Relaxed structures: La8CuSn2

In La8CuSn2, one Sn atom in 6 was replaced by In, Sb or Pb. All runs used one cell of 33 atoms, in which the atoms and the lattice relaxed.

La8CuSn2 (P-1), relaxed in r2SCAN:
{"group": "P-1", "cell": {"a": 5.287, "b": 6.977, "c": 10.441, "alpha": 107.06, "beta": 104.65, "gamma": 90.01}, "sites": [["Cu", "1a", 0, 0, 0], ["La", "2i", 0.0884, 0.4554, 0.177], ["La", "2i", 0.1517, 0.9887, 0.3027], ["La", "2i", 0.2816, 0.6998, 0.5641], ["La", "2i", 0.4878, 0.2083, 0.9758], ["Sn", "2i", 0.3254, 0.2704, 0.6508]]}

La8CuSn2 (P-1), relaxed in HSE06:
{"group": "P-1", "cell": {"a": 5.275, "b": 7.027, "c": 10.52, "alpha": 73.79, "beta": 75.5, "gamma": 89.99}, "sites": [["Cu", "1a", 0, 0, 0], ["La", "2i", 0.0908, 0.462, 0.8186], ["La", "2i", 0.1521, 0.989, 0.6953], ["La", "2i", 0.2833, 0.6952, 0.4335], ["La", "2i", 0.4844, 0.2031, 0.0309], ["Sn", "2i", 0.3233, 0.2637, 0.3536]]}

In substituting for Sn in La8CuSn2 (P-1), 1 in 6, relaxed in r2SCAN (doubtful: the result may have an error that comes from the set-up or the analysis):
33
Lattice="2.0904 5.2977 -6.6633 -10.0699 -2.6477 0.0549 -2.093 10.5978 6.6643" pbc="T T T"
La -4.254 5.334 -4.645
La -7.144 2.643 -3.587
La -0.829 5.345 -2.998
La -0.832 10.596 -3.014
La -3.745 2.647 -1.965
La -3.74 7.967 -1.968
Sn -5.989 5.303 -1.758
Sn -5.994 -0.007 -1.746
Sn -5.983 10.602 -1.741
La -9.434 0.01 -1.428
La -9.391 5.282 -1.357
La -9.385 10.61 -1.368
Cu -10.057 -2.63 0.043
La -6.991 2.651 -0.05
Cu -10.065 7.948 0.045
La -7.003 7.937 -0.04
La -6.989 13.253 -0.03
La -3.084 -0.011 0.133
Cu -10.063 2.635 0.064
La -3.072 5.295 0.094
La -3.079 10.617 0.129
La -0.672 13.251 1.34
La -0.655 2.64 1.381
La -0.673 7.954 1.377
Sn -4.081 2.662 1.823
Sn -4.081 7.936 1.813
In -4.086 13.247 1.871
La -6.33 5.297 2.032
La -6.352 10.558 2.024
La -9.246 2.662 3.082
La -9.249 7.947 3.089
La -2.932 10.549 3.672
La -5.821 7.94 4.686

In substituting for Sn in La8CuSn2 (P-1), 1 in 6, relaxed in PBEsol (doubtful: the result may have an error that comes from the set-up or the analysis):
33
Lattice="2.1265 5.3291 -6.4911 -9.6328 -2.6608 0.2473 -2.1324 10.6576 6.4888" pbc="T T T"
La -4.012 5.364 -4.513
La -6.776 2.664 -3.332
La -0.79 5.337 -2.764
La -0.789 10.664 -2.775
La -3.56 2.662 -1.776
La -3.567 8.006 -1.763
Sn -5.709 0.002 -1.608
Sn -5.713 5.333 -1.615
Sn -5.724 10.655 -1.623
La -9.05 0.012 -1.381
La -9.047 5.315 -1.375
La -9.05 10.668 -1.371
La -6.658 2.672 0.057
La -6.684 7.983 0.062
La -6.658 13.328 0.059
Cu -9.582 2.668 0.25
Cu -9.602 7.996 0.243
Cu -9.582 13.33 0.24
La -2.944 -0.004 0.328
La -2.936 5.324 0.302
La -2.957 10.68 0.315
La -0.545 2.653 1.282
La -0.547 8.013 1.298
La -0.559 13.324 1.26
Sn -3.898 7.991 1.946
Sn -3.896 2.67 1.972
La -6.109 5.325 1.997
La -6.154 10.622 1.971
In -3.918 13.323 1.97
La -8.927 2.66 3.161
La -8.929 8.005 3.172
La -2.928 10.641 3.727
La -5.691 7.992 4.699

In substituting for Sn in La8CuSn2 (P-1), 1 in 6, relaxed in HSE06 (doubtful: the result may have an error that comes from the set-up or the analysis):
33
Lattice="2.0527 5.2926 -6.7192 -10.1563 -2.6482 -0.031 -2.0501 10.5856 6.7204" pbc="T T T"
La -4.361 5.331 -4.693
La -7.202 2.65 -3.647
La -7.213 7.942 -3.638
La -0.889 5.342 -3.097
La -3.756 2.646 -2.061
La -3.755 7.953 -2.054
Sn -6.028 -0.008 -1.787
Sn -6.022 5.294 -1.781
Sn -6.015 10.586 -1.771
La -9.461 0.008 -1.461
La -9.421 5.278 -1.402
La -9.416 10.59 -1.406
La -7.03 2.644 -0.113
La -7.038 7.925 -0.101
La -7.031 13.239 -0.104
Cu 0.001 0.01 -0.005
Cu -10.155 2.636 -0.02
Cu -10.152 7.937 -0.034
La -3.128 -0.01 0.089
La -3.118 5.29 0.062
La -3.117 10.6 0.089
La -0.72 2.642 1.365
La -0.726 7.943 1.377
La -0.712 13.233 1.354
Sn -4.13 7.929 1.749
Sn -4.135 2.656 1.756
In -4.135 13.232 1.791
La -6.397 5.288 2.031
La -6.413 10.546 2.019
La -9.265 7.929 3.085
La -2.94 5.289 3.61
La -2.947 10.536 3.63
La -5.791 7.925 4.657

Sb substituting for Sn in La8CuSn2 (P-1), 1 in 6, relaxed in r2SCAN (doubtful: the result may have an error that comes from the set-up or the analysis):
33
Lattice="2.0836 5.2737 -6.6611 -10.1146 -2.6372 0.0283 -2.0831 10.5477 6.6617" pbc="T T T"
La -4.229 5.257 -4.621
La -7.192 2.641 -3.602
La -7.19 7.892 -3.609
La -0.847 5.191 -3.052
La -3.784 2.641 -2.011
La -3.798 7.895 -1.984
Sn -6.002 0.01 -1.794
Sn -6.024 5.267 -1.779
Sn -6.03 10.544 -1.812
La -9.45 5.294 -1.349
La -9.46 10.534 -1.325
La -9.37 -0.007 -1.239
La -7.029 7.919 -0.055
La -7.04 13.177 -0.067
La -3.065 0.012 0.04
La -7.034 2.631 -0.038
Cu -0.016 5.298 -0.011
La -3.072 10.542 0.038
Cu -0.011 10.548 0.022
Cu -0.014 15.798 0.022
La -3.086 5.271 0.081
La -0.692 2.646 1.409
La -0.672 7.906 1.42
La -0.7 13.182 1.447
Sb -4.117 13.183 1.727
Sn -4.088 2.619 1.82
Sn -4.089 7.93 1.805
La -6.308 5.271 2.02
La -6.318 10.562 2.011
La -9.269 7.926 3.047
La -2.918 5.281 3.623
La -2.911 10.62 3.601
La -5.886 7.926 4.648

Sb substituting for Sn in La8CuSn2 (P-1), 1 in 6, relaxed in PBEsol (doubtful: the result may have an error that comes from the set-up or the analysis):
33
Lattice="2.1212 5.2957 -6.4814 -9.696 -2.6489 0.215 -2.1213 10.5984 6.4871" pbc="T T T"
La -3.962 5.276 -4.428
La -6.803 2.653 -3.444
La -0.75 5.202 -2.944
La -0.726 10.586 -2.918
La -3.522 2.655 -1.838
La -3.556 7.93 -1.773
Sn -5.744 0.011 -1.73
Sn -5.781 5.295 -1.696
Sn -5.792 10.585 -1.721
La -9.128 5.327 -1.089
La -9.172 10.568 -1.099
La -9.037 0.007 -0.955
La -6.759 13.246 -0.061
La -6.736 2.635 -0.017
Cu -0.067 5.33 -0.007
La -6.731 7.954 -0.014
Cu -0.031 10.601 0.024
Cu -0.033 15.866 0.024
La -2.943 0.003 0.133
La -2.959 10.597 0.133
La -2.989 5.294 0.177
La -0.598 2.663 1.603
La -0.586 7.936 1.596
La -0.64 13.254 1.629
Sb -3.97 13.243 1.74
Sn -3.927 2.628 1.855
Sn -3.92 7.969 1.864
La -6.094 5.289 2.021
La -6.096 10.618 1.998
La -8.919 2.64 3.022
La -8.922 7.959 3.026
La -2.841 10.692 3.537
La -5.707 7.953 4.671

Sb substituting for Sn in La8CuSn2 (P-1), 1 in 6, relaxed in HSE06 (doubtful: the result may have an error that comes from the set-up or the analysis):
33
Lattice="2.0434 5.2573 -6.7221 -10.2059 -2.629 -0.0611 -2.0428 10.5151 6.7228" pbc="T T T"
La -4.326 5.237 -4.695
La -7.261 2.619 -3.657
La -7.256 7.882 -3.667
La -0.916 5.199 -3.129
La -3.819 2.63 -2.069
La -3.828 7.875 -2.073
Sn -6.045 0.005 -1.81
Sn -6.063 5.252 -1.82
Sn -6.063 10.514 -1.832
La -9.425 -0.008 -1.351
La -9.477 5.27 -1.421
La -9.483 10.51 -1.414
La -7.079 2.625 -0.089
La -7.073 7.894 -0.105
Cu -10.206 13.133 -0.053
La -7.074 13.134 -0.099
La -3.122 0.008 0.024
Cu -0.005 5.265 -0.016
La -3.126 10.512 0.019
Cu -0.001 10.517 0.007
La -3.134 5.257 0.051
La -0.741 2.631 1.361
La -0.737 7.883 1.352
La -0.759 13.145 1.367
Sb -4.158 13.141 1.721
Sn -4.141 2.618 1.763
Sn -4.144 7.9 1.759
La -6.375 5.261 2.011
La -6.376 10.528 2.018
La -9.3 7.902 3.059
La -2.95 5.261 3.6
La -2.949 10.566 3.59
La -5.876 7.898 4.636

Pb substituting for Sn in La8CuSn2 (P-1), 1 in 6, relaxed in r2SCAN (doubtful: the result may have an error that comes from the set-up or the analysis):
33
Lattice="2.0913 5.291 -6.6647 -10.1059 -2.6454 0.0435 -2.0921 10.5833 6.6655" pbc="T T T"
La -4.267 5.315 -4.649
La -7.182 2.642 -3.595
La -0.822 5.355 -3.014
La -3.807 2.654 -1.975
La -3.776 7.944 -2.006
Sn -6.024 -0.012 -1.766
Sn -6.019 5.297 -1.78
Sn -5.996 10.589 -1.755
La -9.466 0 -1.384
La -9.416 5.295 -1.316
La -9.404 10.579 -1.336
La -7.032 2.643 -0.057
Cu -0.003 0.011 -0.002
Cu -10.105 7.94 0.049
La -7.019 7.939 -0.044
La -7.037 13.226 -0.035
La -3.079 0.014 0.086
Cu -10.106 2.632 0.054
La -3.076 5.291 0.072
La -3.068 10.575 0.089
La -0.674 2.646 1.409
La -0.692 7.933 1.389
La -0.64 13.234 1.394
Sn -4.105 2.656 1.788
Sn -4.098 7.926 1.794
Pb -4.072 13.231 1.856
La -6.34 5.292 2.016
La -6.346 10.554 2.037
La -9.269 2.666 3.073
La -9.27 7.924 3.082
La -2.925 5.285 3.628
La -2.916 10.524 3.657
La -5.853 7.929 4.659

Pb substituting for Sn in La8CuSn2 (P-1), 1 in 6, relaxed in PBEsol (doubtful: the result may have an error that comes from the set-up or the analysis):
33
Lattice="2.1001 5.2987 -6.4773 -9.712 -2.6436 0.1836 -2.1108 10.6033 6.4787" pbc="T T T"
La -4.049 5.331 -4.499
La -6.863 2.662 -3.413
La -0.743 5.35 -2.867
La -0.759 10.595 -2.884
La -3.629 2.663 -1.793
La -3.599 7.957 -1.821
Sn -5.795 -0.003 -1.683
Sn -5.791 5.311 -1.685
Sn -5.773 10.607 -1.669
La -9.148 -0.002 -1.283
La -9.109 10.591 -1.26
La -9.12 5.319 -1.246
Cu -0.001 0.003 0.003
La -6.754 2.654 -0.002
La -6.743 7.955 0.014
La -6.761 13.252 0.017
La -2.97 0.02 0.166
Cu -9.712 2.65 0.191
La -2.971 5.302 0.163
Cu -9.715 7.962 0.19
La -2.964 10.592 0.18
La -0.598 2.659 1.446
La -0.605 7.945 1.434
La -0.559 13.262 1.446
Sn -3.943 2.661 1.849
Sn -3.936 7.941 1.855
Pb -3.926 13.259 1.899
La -6.127 5.301 1.984
La -6.139 10.572 1.995
La -8.963 2.667 3.073
La -8.966 7.943 3.076
La -2.852 10.557 3.613
La -5.691 7.951 4.653

Pb substituting for Sn in La8CuSn2 (P-1), 1 in 6, relaxed in HSE06 (doubtful: the result may have an error that comes from the set-up or the analysis):
33
Lattice="2.0523 5.2794 -6.7248 -10.192 -2.6415 -0.0437 -2.0504 10.5611 6.7271" pbc="T T T"
La -4.371 5.297 -4.705
La -7.243 2.642 -3.653
La -7.24 7.926 -3.651
La -0.89 5.326 -3.103
La -3.817 2.647 -2.062
La -3.795 7.92 -2.08
Sn -6.053 -0.008 -1.798
Sn -6.049 5.281 -1.799
Sn -6.034 10.563 -1.79
La -9.481 0.002 -1.429
La -9.45 5.281 -1.39
La -9.44 10.554 -1.401
La -7.068 2.636 -0.107
La -7.057 7.92 -0.101
La -7.075 13.197 -0.1
Cu -0.004 0.004 -0.006
Cu 0 5.277 0.007
Cu -10.189 7.919 -0.038
La -3.125 0.015 0.056
La -3.125 5.28 0.053
La -3.116 10.549 0.058
La -0.734 2.64 1.366
La -0.738 7.918 1.365
La -0.692 13.201 1.372
Sn -4.154 2.646 1.744
Sn -4.147 7.914 1.745
Pb -4.125 13.202 1.784
La -6.404 5.279 2.018
La -6.412 10.541 2.03
La -9.288 7.912 3.081
La -2.951 5.276 3.605
La -2.94 10.515 3.626
La -5.834 7.913 4.64
